Crystal record: Ga3Al3N5P (Pmm2)

Ga3Al3N5P was modelled from Ga3Al3N5As (Pmm2; itself made from AlN by substitution) by replacing As by P.

How was it computed?
We optimised the atoms and lattice with plane-wave r2SCAN in VASP, keeping the symmetry. For comparison we relaxed it with PBEsol (VASP) and the machine-learned potential SevenNet-0.

Computing times, on virtual CPUs of a shared Intel Xeon server
Method | k-points | One run
r2SCAN (VASP) | 10×10×2 | 4.4 min on 2 CPUs
PBEsol (VASP) | 10×10×2 | 4 min on 1 CPU
MGGAC (VASP) | 10×10×2 | 6.4 min on 1 CPU
MS2 (VASP) | 10×10×2 | 13 min on 1 CPU
SevenNet-0 | n/a | under 1 s on 1 CPU
One run is the wall time to compute the 12-atom cell from scratch, at fixed geometry with those k-points, plus any analysis of its bands, orbitals and charges, which differs between methods.

The formation energy's elemental references include orthorhombic P. The density of states is a broadened average over interpolated bands, and can be 20% or more from the value at the Fermi level itself.

What does the calculation predict?
Property | Method and value
Formation energy (eV/atom) | r2SCAN gives −0.935, PBEsol gives −0.833, SevenNet-0 gives −0.765
Volume per atom (Å³) | r2SCAN gives 12.17, PBEsol gives 12.17, SevenNet-0 gives 12.57
Bulk modulus (GPa) | SevenNet-0 gives 154
Density of states within 0.4 eV of E_F (states/eV per atom) | r2SCAN gives 0.03, PBEsol gives 0.05

It has no band gap in r2SCAN.

What is known of its stability?
At 0 K, SevenNet-0 finds no imaginary vibration in a supercell of 48 atoms.

Where are the atoms?
data_Ga3Al3N5P
_symmetry_space_group_name_H-M 'Pmm2'
_symmetry_Int_Tables_number 25
_cell_length_a 3.27
_cell_length_b 3.275
_cell_length_c 13.644
_cell_angle_alpha 90
_cell_angle_beta 90
_cell_angle_gamma 90
loop_
_atom_site_label
_atom_site_fract_x
_atom_site_fract_y
_atom_site_fract_z
N1 0 0.5 0.9213
N2 0.5 0 0.7743
N3 0.5 0 0.3895
N4 0 0.5 0.2439
N5 0.5 0 0.0826
Al1 0.5 0.5 0.8488
Al2 0 0 0.6984
Al3 0 0 0.3174
Ga1 0 0 0.0028
Ga2 0.5 0.5 0.4726
Ga3 0.5 0.5 0.1635
P1 0 0.5 0.5849